Relaxed structures: Sr2Pt6BSb

In Sr2Pt6BSb, one B atom in 4 was replaced by C or P. All runs used one cell of 40 atoms, in which the atoms and the lattice relaxed.

Sr2Pt6BSb (R-3m), relaxed in BEEF-vdW (VASP):
{"group": "R-3m", "cell": {"a": 5.97, "c": 19.582}, "sites": [["B", "3a", 0, 0, 0], ["Pt", "18h", 0.014, 0.507, 0.2748], ["Sb", "3b", 0, 0, 0.5], ["Sr", "6c", 0, 0, 0.22]]}

Sr2Pt6BSb (R-3m), relaxed in r2SCAN+rVV10 (our DFT code):
{"group": "R-3m", "cell": {"a": 5.853, "c": 19.291}, "sites": [["B", "3a", 0, 0, 0], ["Pt", "18h", 0.0163, 0.5081, 0.2752], ["Sb", "3b", 0, 0, 0.5], ["Sr", "6c", 0, 0, 0.2175]]}

Sr2Pt6BSb (R-3m), relaxed in HISS (our DFT code):
{"group": "R-3m", "cell": {"a": 5.851, "c": 19.253}, "sites": [["B", "3a", 0, 0, 0], ["Pt", "18h", 0.0146, 0.5073, 0.2746], ["Sb", "3b", 0, 0, 0.5], ["Sr", "6c", 0, 0, 0.2192]]}

C substituting for B in Sr2Pt6BSb (R-3m), 1 in 4, relaxed in r2SCAN (our DFT code):
{"group": "R-3m", "cell": {"a": 11.733, "c": 19.405}, "sites": [["B", "9e", 0, 0.5, 0], ["C", "3a", 0, 0, 0], ["Pt", "18h", 0.0795, 0.159, 0.3914], ["Pt", "18h", 0.0853, 0.1706, 0.941], ["Pt", "36i", 0.0089, 0.2562, 0.7245], ["Sb", "3b", 0, 0, 0.5], ["Sb", "9d", 0, 0.5, 0.5], ["Sr", "6c", 0, 0, 0.2215], ["Sr", "18h", 0.0003, 0.5001, 0.2165]]}

C substituting for B in Sr2Pt6BSb (R-3m), 1 in 4, relaxed in PBEsol (our DFT code):
{"group": "R-3m", "cell": {"a": 11.636, "c": 19.34}, "sites": [["B", "9e", 0, 0.5, 0], ["C", "3a", 0, 0, 0], ["Pt", "18h", 0.0793, 0.1586, 0.3911], ["Pt", "18h", 0.0855, 0.171, 0.9416], ["Pt", "36i", 0.0092, 0.2563, 0.7243], ["Sb", "3b", 0, 0, 0.5], ["Sb", "9d", 0, 0.5, 0.5], ["Sr", "6c", 0, 0, 0.2216], ["Sr", "18h", 0.0003, 0.5002, 0.2166]]}

C substituting for B in Sr2Pt6BSb (R-3m), 1 in 4, relaxed in BEEF-vdW (VASP):
{"group": "R-3m", "cell": {"a": 11.914, "c": 19.605}, "sites": [["B", "9e", 0, 0.5, 0], ["C", "3a", 0, 0, 0], ["Pt", "18h", 0.08, 0.1601, 0.392], ["Pt", "18h", 0.0847, 0.1695, 0.9405], ["Pt", "36i", 0.0079, 0.2555, 0.725], ["Sb", "3b", 0, 0, 0.5], ["Sb", "9d", 0, 0.5, 0.5], ["Sr", "6c", 0, 0, 0.2232], ["Sr", "18h", 0.0003, 0.5001, 0.218]]}

C substituting for B in Sr2Pt6BSb (R-3m), 1 in 4, relaxed in r2SCAN+rVV10 (our DFT code):
{"group": "R-3m", "cell": {"a": 11.675, "c": 19.342}, "sites": [["B", "9e", 0, 0.5, 0], ["C", "3a", 0, 0, 0], ["Pt", "18h", 0.0795, 0.1589, 0.3915], ["Pt", "18h", 0.0854, 0.1708, 0.941], ["Pt", "36i", 0.0089, 0.256, 0.7246], ["Sb", "3b", 0, 0, 0.5], ["Sb", "9d", 0, 0.5, 0.5], ["Sr", "6c", 0, 0, 0.2205], ["Sr", "18h", 0.0003, 0.5001, 0.2159]]}

C substituting for B in Sr2Pt6BSb (R-3m), 1 in 4, relaxed in HSE06 (our DFT code):
{"group": "R-3m", "cell": {"a": 11.712, "c": 19.351}, "sites": [["B", "9e", 0, 0.5, 0], ["C", "3a", 0, 0, 0], ["Pt", "18h", 0.0798, 0.1595, 0.3919], ["Pt", "18h", 0.0849, 0.1699, 0.9407], ["Pt", "36i", 0.0083, 0.2558, 0.7249], ["Sb", "3b", 0, 0, 0.5], ["Sb", "9d", 0, 0.5, 0.5], ["Sr", "6c", 0, 0, 0.2223], ["Sr", "18h", 0.0001, 0.5001, 0.2175]]}

P substituting for B in Sr2Pt6BSb (R-3m), 1 in 4, relaxed in r2SCAN (our DFT code):
{"group": "R-3m", "cell": {"a": 12.048, "c": 18.977}, "sites": [["B", "9e", 0, 0.5, 0], ["P", "3a", 0, 0, 0], ["Pt", "18h", 0.0784, 0.1568, 0.3911], ["Pt", "18h", 0.1008, 0.2016, 0.9515], ["Pt", "36i", 0.0019, 0.2435, 0.7264], ["Sb", "3b", 0, 0, 0.5], ["Sb", "9d", 0, 0.5, 0.5], ["Sr", "6c", 0, 0, 0.2117], ["Sr", "18h", 0.0027, 0.5013, 0.2214]]}

P substituting for B in Sr2Pt6BSb (R-3m), 1 in 4, relaxed in PBEsol (our DFT code):
{"group": "R-3m", "cell": {"a": 11.937, "c": 18.978}, "sites": [["B", "9e", 0, 0.5, 0], ["P", "3a", 0, 0, 0], ["Pt", "18h", 0.0785, 0.1569, 0.391], ["Pt", "18h", 0.1007, 0.2014, 0.9513], ["Pt", "36i", 0.0021, 0.2437, 0.7262], ["Sb", "3b", 0, 0, 0.5], ["Sb", "9d", 0, 0.5, 0.5], ["Sr", "6c", 0, 0, 0.2125], ["Sr", "18h", 0.0026, 0.5013, 0.2216]]}

P substituting for B in Sr2Pt6BSb (R-3m), 1 in 4, relaxed in BEEF-vdW (VASP):
{"group": "R-3m", "cell": {"a": 12.231, "c": 19.193}, "sites": [["B", "9e", 0, 0.5, 0], ["P", "3a", 0, 0, 0], ["Pt", "18h", 0.079, 0.1581, 0.3916], ["Pt", "18h", 0.0994, 0.1988, 0.9499], ["Pt", "36i", 0.0014, 0.2451, 0.7266], ["Sb", "3b", 0, 0, 0.5], ["Sb", "9d", 0, 0.5, 0.5], ["Sr", "6c", 0, 0, 0.2174], ["Sr", "18h", 0.0025, 0.5012, 0.2231]]}

P substituting for B in Sr2Pt6BSb (R-3m), 1 in 4, relaxed in r2SCAN+rVV10 (our DFT code):
{"group": "R-3m", "cell": {"a": 11.97, "c": 18.966}, "sites": [["B", "9e", 0, 0.5, 0], ["P", "3a", 0, 0, 0], ["Pt", "18h", 0.0785, 0.1571, 0.3913], ["Pt", "18h", 0.1007, 0.2014, 0.9512], ["Pt", "36i", 0.0018, 0.243, 0.7267], ["Sb", "3b", 0, 0, 0.5], ["Sb", "9d", 0, 0.5, 0.5], ["Sr", "6c", 0, 0, 0.2096], ["Sr", "18h", 0.0027, 0.5013, 0.221]]}

P substituting for B in Sr2Pt6BSb (R-3m), 1 in 4, relaxed in HSE06 (our DFT code):
{"group": "R-3m", "cell": {"a": 12.018, "c": 18.973}, "sites": [["B", "9e", 0, 0.5, 0], ["P", "3a", 0, 0, 0], ["Pt", "18h", 0.0788, 0.1576, 0.3916], ["Pt", "18h", 0.0995, 0.199, 0.9499], ["Pt", "36i", 0.0018, 0.245, 0.7266], ["Sb", "3b", 0, 0, 0.5], ["Sb", "9d", 0, 0.5, 0.5], ["Sr", "6c", 0, 0, 0.216], ["Sr", "18h", 0.0027, 0.5013, 0.2219]]}

P substituting for B in Sr2Pt6BSb (R-3m), 1 in 4, relaxed in HISS (our DFT code):
{"group": "R-3m", "cell": {"a": 11.949, "c": 19.007}, "sites": [["B", "9e", 0, 0.5, 0], ["P", "3a", 0, 0, 0], ["Pt", "18h", 0.0792, 0.1583, 0.3922], ["Pt", "18h", 0.0988, 0.1975, 0.9488], ["Pt", "36i", 0.0013, 0.2454, 0.7271], ["Sb", "3b", 0, 0, 0.5], ["Sb", "9d", 0, 0.5, 0.5], ["Sr", "6c", 0, 0, 0.2171], ["Sr", "18h", 0.0029, 0.5014, 0.2218]]}
